Relaxed structures: TiMo3Se7Te

In TiMo3Se7Te, one Se atom in 14 (site 3 of 7) was replaced by S, Cl or Bi. All runs used one cell of 24 atoms, in which the atoms and the lattice relaxed.

TiMo3Se7Te (P1), relaxed in r2SCAN+D3(BJ):
24
Lattice="-0.0016 6.726 -0.0001 1.2162 -3.3632 -5.733 -13.3459 -1.6783 0.1548" pbc="T T T"
Te -7.016 -3.36 -5.489
Te -7.016 0.003 -5.489
Se -0.505 -1.681 -5.092
Se -0.506 1.682 -5.092
Ti -2.312 0 -4.565
Ti -2.313 3.363 -4.565
Mo -9.246 -3.36 -3.942
Mo -9.247 0.003 -3.942
Se -11.047 -1.679 -3.357
Se -11.048 1.684 -3.357
Se -4.308 0 -2.889
Se -4.309 3.363 -2.889
Se -7.839 -1.678 -2.671
Se -7.84 1.685 -2.671
Se -1.159 0 -2.226
Se -1.16 3.363 -2.226
Mo -2.933 1.681 -1.586
Mo -2.934 5.044 -1.586
Mo -9.846 -1.678 -1.13
Mo -9.847 1.685 -1.13
Se -11.615 0.003 -0.471
Se -11.616 3.366 -0.471
Se -4.958 1.682 -0.051
Se -4.959 5.045 -0.051

TiMo3Se7Te (P1), relaxed in rVV10:
24
Lattice="0.0004 6.8371 0.0001 1.2344 -3.4186 -5.8264 -13.4578 -1.7101 0.1784" pbc="T T T"
Te -7.045 -3.419 -5.567
Te -7.044 -0.001 -5.567
Se -0.501 -1.71 -5.169
Se -0.501 1.709 -5.169
Ti -2.334 0 -4.606
Ti -2.333 3.418 -4.606
Mo -9.314 -3.419 -3.993
Mo -9.314 -0.001 -3.993
Se -11.148 -1.71 -3.4
Se -11.148 1.709 -3.4
Se -4.366 0 -2.932
Se -4.366 3.418 -2.932
Se -7.879 -1.71 -2.7
Se -7.879 1.709 -2.7
Se -1.145 0 -2.254
Se -1.145 3.418 -2.254
Mo -2.954 1.709 -1.622
Mo -2.954 5.127 -1.622
Mo -9.924 -1.71 -1.136
Mo -9.924 1.709 -1.136
Se -11.725 0 -0.465
Se -11.724 3.418 -0.465
Se -5.005 1.709 -0.041
Se -5.004 5.128 -0.041

TiMo3Se7Te (P1), relaxed in HSE06+D3(BJ):
24
Lattice="-0.0004 6.5843 -0.0002 1.1912 -3.292 -5.6082 -12.7977 -1.6452 0.211" pbc="T T T"
Te -6.635 -3.292 -5.316
Te -6.635 0.001 -5.316
Se -0.389 -1.645 -4.955
Se -0.389 1.647 -4.955
Ti -2.194 0.001 -4.477
Ti -2.194 3.293 -4.477
Mo -8.846 -3.292 -3.809
Mo -8.847 0 -3.809
Se -10.638 -1.646 -3.242
Se -10.638 1.646 -3.243
Se -4.174 0.001 -2.823
Se -4.174 3.293 -2.823
Se -7.43 -1.646 -2.555
Se -7.43 1.646 -2.555
Se -1.051 0.001 -2.164
Se -1.051 3.293 -2.164
Mo -2.812 1.647 -1.523
Mo -2.812 4.939 -1.523
Mo -9.437 -1.646 -1.057
Mo -9.437 1.646 -1.057
Se -11.203 0 -0.421
Se -11.203 3.292 -0.421
Se -4.831 1.647 -0.043
Se -4.832 4.939 -0.043

S substituting for Se (site 3 of 7) in TiMo3Se7Te (P1), 1 in 14, relaxed in r2SCAN+D3(BJ):
24
Lattice="0 6.7079 -0.0002 1.2111 -3.3538 -5.7142 -13.3214 -1.677 0.1497" pbc="T T T"
Te -7.023 -3.353 -5.478
Te -6.982 0.002 -5.468
Se -0.498 -1.677 -5.076
Se -0.494 1.676 -5.077
Ti -2.305 0.001 -4.556
Ti -2.305 3.352 -4.555
Mo -9.244 0.001 -3.958
Mo -9.251 -3.354 -3.934
Se -11.051 -1.675 -3.351
Se -11.051 1.676 -3.351
Se -4.301 0 -2.885
Se -4.303 3.353 -2.886
Se -7.846 -1.674 -2.665
Se -7.846 1.675 -2.665
Se -1.149 -0.003 -2.22
Se -1.148 3.355 -2.22
Mo -2.921 1.678 -1.584
Mo -2.926 5.029 -1.583
Mo -9.85 -1.696 -1.118
Mo -9.85 1.698 -1.118
Se -11.619 0.001 -0.477
S -11.458 3.355 -0.442
Se -4.95 1.676 -0.055
Se -4.952 5.031 -0.054

S substituting for Se (site 3 of 7) in TiMo3Se7Te (P1), 1 in 14, relaxed in rVV10:
24
Lattice="0.0002 6.8159 0.0002 1.2297 -3.408 -5.8063 -13.4477 -1.7044 0.169" pbc="T T T"
Te -7.065 -3.408 -5.56
Te -7.021 -0.001 -5.548
Se -0.495 -1.704 -5.151
Se -0.49 1.703 -5.151
Ti -2.328 0.001 -4.596
Ti -2.327 3.405 -4.595
Mo -9.332 -3.408 -3.991
Mo -9.326 0 -4.016
Se -11.167 -1.702 -3.399
Se -11.167 1.703 -3.399
Se -4.362 0 -2.926
Se -4.364 3.407 -2.927
Se -7.901 -1.701 -2.699
Se -7.901 1.701 -2.699
Se -1.135 -0.003 -2.246
Se -1.134 3.41 -2.246
Mo -2.944 1.705 -1.618
Mo -2.949 5.11 -1.616
Mo -9.943 -1.726 -1.128
Mo -9.943 1.726 -1.128
Se -11.744 0 -0.478
S -11.572 3.408 -0.44
Se -5 1.703 -0.044
Se -5.002 5.112 -0.044

S substituting for Se (site 3 of 7) in TiMo3Se7Te (P1), 1 in 14, relaxed in HSE06+D3(BJ):
24
Lattice="0.0003 6.5633 -0.0001 1.1865 -3.2815 -5.5932 -12.7941 -1.6415 0.2014" pbc="T T T"
Te -6.654 -3.282 -5.31
Te -6.622 0.001 -5.301
Se -0.387 -1.641 -4.948
Se -0.381 1.64 -4.947
Ti -2.193 0.002 -4.474
Ti -2.193 3.278 -4.473
Mo -8.864 -3.282 -3.805
Mo -8.861 0 -3.827
Se -10.657 -1.642 -3.24
Se -10.657 1.641 -3.24
Se -4.174 -0.001 -2.823
Se -4.176 3.281 -2.824
Se -7.449 -1.638 -2.551
Se -7.45 1.638 -2.551
Se -1.044 -0.003 -2.161
Se -1.044 3.283 -2.161
Mo -2.804 1.641 -1.525
Mo -2.812 4.921 -1.523
Mo -9.457 -1.659 -1.048
Mo -9.457 1.659 -1.048
Se -11.222 0 -0.427
S -11.068 3.282 -0.394
Se -4.83 1.64 -0.053
Se -4.833 4.923 -0.051

Cl substituting for Se (site 3 of 7) in TiMo3Se7Te (P1), 1 in 14, relaxed in r2SCAN+D3(BJ):
24
Lattice="0.0002 6.7073 0 1.2175 -3.3536 -5.7196 -13.1916 -1.6773 0.1923" pbc="T T T"
Te -6.871 -3.353 -5.451
Te -6.875 0.001 -5.436
Se -0.486 -1.678 -5.078
Se -0.484 1.677 -5.078
Ti -2.283 0 -4.548
Ti -2.286 3.353 -4.549
Mo -9.106 -3.354 -3.891
Mo -9.126 0 -3.889
Se -10.931 -1.682 -3.321
Se -10.931 1.682 -3.321
Se -4.279 0 -2.89
Se -4.281 3.353 -2.891
Se -7.705 -1.66 -2.614
Se -7.705 1.66 -2.614
Se -1.138 -0.002 -2.222
Se -1.14 3.354 -2.223
Mo -2.916 1.676 -1.584
Mo -2.918 5.03 -1.584
Mo -9.725 -1.672 -1.099
Mo -9.725 1.673 -1.099
Se -11.501 0 -0.431
Cl -11.417 3.354 -0.416
Se -4.929 1.677 -0.049
Se -4.93 5.029 -0.049

Cl substituting for Se (site 3 of 7) in TiMo3Se7Te (P1), 1 in 14, relaxed in rVV10:
24
Lattice="0.0004 6.8166 0.0001 1.2366 -3.4084 -5.8127 -13.3373 -1.7049 0.2086" pbc="T T T"
Te -6.93 -3.408 -5.534
Te -6.933 0 -5.519
Se -0.479 -1.706 -5.153
Se -0.477 1.703 -5.153
Ti -2.304 -0.001 -4.601
Ti -2.307 3.406 -4.601
Mo -9.204 -3.408 -3.949
Mo -9.227 0.001 -3.948
Se -11.067 -1.708 -3.371
Se -11.067 1.71 -3.371
Se -4.336 -0.001 -2.932
Se -4.34 3.407 -2.934
Se -7.777 -1.686 -2.65
Se -7.777 1.687 -2.65
Se -1.128 -0.003 -2.251
Se -1.13 3.408 -2.252
Mo -2.941 1.703 -1.614
Mo -2.942 5.111 -1.613
Mo -9.835 -1.699 -1.111
Mo -9.835 1.7 -1.111
Se -11.646 0.001 -0.433
Cl -11.554 3.409 -0.417
Se -4.983 1.704 -0.04
Se -4.984 5.11 -0.04

Cl substituting for Se (site 3 of 7) in TiMo3Se7Te (P1), 1 in 14, relaxed in HSE06+D3(BJ):
24
Lattice="0.0005 6.5613 0.0001 1.1906 -3.2806 -5.5911 -12.7596 -1.6413 0.2182" pbc="T T T"
Te -6.575 -3.281 -5.294
Te -6.572 -0.001 -5.281
Se -0.405 -1.641 -4.947
Se -0.404 1.64 -4.948
Ti -2.201 0 -4.453
Ti -2.204 3.28 -4.453
Mo -8.796 -3.281 -3.782
Mo -8.81 0 -3.786
Se -10.612 -1.646 -3.228
Se -10.612 1.645 -3.227
Se -4.183 0.001 -2.829
Se -4.186 3.279 -2.83
Se -7.385 -1.624 -2.52
Se -7.385 1.623 -2.519
Se -1.056 -0.002 -2.164
Se -1.056 3.282 -2.165
Mo -2.824 1.64 -1.537
Mo -2.826 4.92 -1.537
Mo -9.402 -1.641 -1.04
Mo -9.402 1.64 -1.04
Se -11.181 -0.001 -0.403
Cl -11.081 3.28 -0.386
Se -4.833 1.641 -0.053
Se -4.834 4.92 -0.052

Bi substituting for Se (site 3 of 7) in TiMo3Se7Te (P1), 1 in 14, relaxed in r2SCAN+D3(BJ):
24
Lattice="0.0004 6.7392 -0.0002 1.2147 -3.3693 -5.7404 -13.4325 -1.6855 0.136" pbc="T T T"
Te -7.017 -3.37 -5.492
Te -7.049 0 -5.487
Se -0.534 -1.684 -5.115
Se -0.55 1.685 -5.125
Ti -2.351 -0.007 -4.599
Ti -2.352 3.378 -4.6
Mo -9.258 -3.37 -3.94
Mo -9.247 -0.001 -3.933
Se -11.051 -1.694 -3.352
Se -11.051 1.692 -3.353
Se -4.342 0.002 -2.915
Se -4.34 3.368 -2.914
Se -7.846 -1.685 -2.665
Se -7.846 1.684 -2.665
Se -1.21 0 -2.259
Se -1.211 3.369 -2.259
Mo -2.976 1.684 -1.597
Mo -2.975 5.056 -1.605
Mo -9.844 -1.688 -1.117
Mo -9.844 1.687 -1.117
Bi -12.11 3.369 -0.562
Se -11.614 -0.001 -0.452
Se -4.998 1.685 -0.069
Se -4.994 5.054 -0.069

Bi substituting for Se (site 3 of 7) in TiMo3Se7Te (P1), 1 in 14, relaxed in rVV10:
24
Lattice="0.0005 6.8541 0.0002 1.2302 -3.4271 -5.8395 -13.5404 -1.7145 0.1518" pbc="T T T"
Te -7.042 -3.427 -5.575
Te -7.081 0.001 -5.574
Se -0.529 -1.715 -5.203
Se -0.549 1.712 -5.216
Ti -2.374 -0.011 -4.661
Ti -2.374 3.435 -4.662
Mo -9.322 -3.427 -3.994
Mo -9.31 0.002 -3.984
Se -11.148 -1.719 -3.397
Se -11.148 1.721 -3.397
Se -4.401 0.001 -2.966
Se -4.398 3.422 -2.964
Se -7.88 -1.712 -2.699
Se -7.879 1.714 -2.699
Se -1.203 -0.001 -2.3
Se -1.204 3.425 -2.299
Mo -3.001 1.71 -1.633
Mo -3.006 5.141 -1.644
Mo -9.916 -1.711 -1.127
Mo -9.915 1.712 -1.127
Bi -12.219 3.427 -0.558
Se -11.719 0.001 -0.448
Se -5.051 1.712 -0.063
Se -5.046 5.138 -0.061

Bi substituting for Se (site 3 of 7) in TiMo3Se7Te (P1), 1 in 14, relaxed in HSE06+D3(BJ):
24
Lattice="-0.0011 6.6122 -0.0017 1.1755 -3.3048 -5.5891 -12.9076 -1.651 0.1505" pbc="T T T"
Te -6.643 -3.303 -5.308
Te -6.697 0.003 -5.322
Se -0.431 -1.65 -4.968
Se -0.451 1.656 -4.986
Ti -2.25 -0.008 -4.498
Ti -2.252 3.319 -4.5
Mo -8.886 -3.303 -3.842
Mo -8.869 -0.001 -3.822
Se -10.669 -1.655 -3.244
Se -10.667 1.657 -3.244
Se -4.228 0.005 -2.85
Se -4.225 3.303 -2.851
Se -7.473 -1.644 -2.566
Se -7.476 1.648 -2.566
Se -1.109 0.005 -2.202
Se -1.112 3.305 -2.203
Mo -2.866 4.962 -1.563
Mo -2.863 1.653 -1.548
Mo -9.465 -1.619 -1.037
Mo -9.466 1.622 -1.033
Bi -11.687 3.307 -0.553
Se -11.268 0 -0.432
Se -4.876 1.656 -0.073
Se -4.87 4.958 -0.074
